Relaxed structures: Rb2Ca2AsSb

One point defect at a time was put into strained Rb2Ca2AsSb: Ca vacancy; As-on-Sb antisite; Rb interstitial. The perfect cell has 24 atoms. Its lattice was held, and the atoms relaxed.

A neutral Ca vacancy in Rb2Ca2AsSb (P4mm), under +1.5% of biaxial strain in the (001) plane, 24-atom cell, spin-polarized, relaxed in PBEsol (VASP):
{"group": "Imm2", "cell": {"a": 10.583, "b": 10.583, "c": 16.099}, "sites": [["As", "4d", 0, 0.228, 0.1002], ["As", "4d", 0, 0.2561, 0.5865], ["Ca", "2a", 0, 0, 0.5187], ["Ca", "2a", 0, 0, 0.998], ["Ca", "2b", 0, 0.5, 0.5007], ["Ca", "8e", 0.2446, 0.2469, 0.0069], ["Rb", "4c", 0.1981, 0.5, 0.1708], ["Rb", "4c", 0.2492, 0, 0.1827], ["Rb", "4d", 0, 0.2426, 0.3222], ["Rb", "4d", 0, 0.2468, 0.8087], ["Sb", "4c", 0.2495, 0.5, 0.3961], ["Sb", "4c", 0.2497, 0, 0.4075]]}

A neutral As-on-Sb antisite in Rb2Ca2AsSb (P4mm), under +1.5% of biaxial strain in the (001) plane, 24-atom cell, relaxed in PBEsol (VASP):
{"group": "I4mm", "cell": {"a": 10.583, "c": 16.099}, "sites": [["As", "2a", 0, 0, 0.6658], ["As", "8c", 0.2491, 0.2491, 0.839], ["Ca", "8d", 0, 0.2451, 0.7519], ["Ca", "8d", 0, 0.2499, 0.2565], ["Rb", "2a", 0, 0, 0.4463], ["Rb", "2a", 0, 0, 0.9294], ["Rb", "4b", 0, 0.5, 0.4294], ["Rb", "8c", 0.2461, 0.2461, 0.064], ["Sb", "2a", 0, 0, 0.1518], ["Sb", "4b", 0, 0.5, 0.1512]]}

A neutral Rb interstitial in Rb2Ca2AsSb (P4mm), under +1.5% of biaxial strain in the (001) plane, 24-atom cell, spin-polarized, relaxed in PBEsol (VASP):
25
Lattice="0 10.5834 0 10.5834 0 0 -5.2917 5.2917 -8.0496" pbc="T T T"
Sb -2.678 7.938 -6.471
Sb 2.678 7.938 -6.471
Sb -2.654 13.229 -6.426
Sb 2.654 13.229 -6.426
Rb 5.292 5.405 -5.136
Rb 0 5.753 -5.112
Rb 0 10.122 -5.112
Rb 5.292 10.47 -5.136
Rb 0 2.646 -3.845
Rb 3.302 2.646 -2.934
Rb 7.282 2.646 -2.934
Rb 2.761 7.938 -2.898
Rb 7.823 7.938 -2.898
As 0 5.307 -1.503
As 0 10.569 -1.503
As 5.292 5.282 -1.418
As 5.292 10.593 -1.418
Ca 0 2.646 -0.137
Ca 2.626 5.291 -0.113
Ca 7.957 5.291 -0.113
Ca 0 7.938 -0.107
Ca 2.626 10.584 -0.113
Ca 7.957 10.584 -0.113
Ca 5.292 2.646 -0.019
Ca 5.292 7.938 -0.04
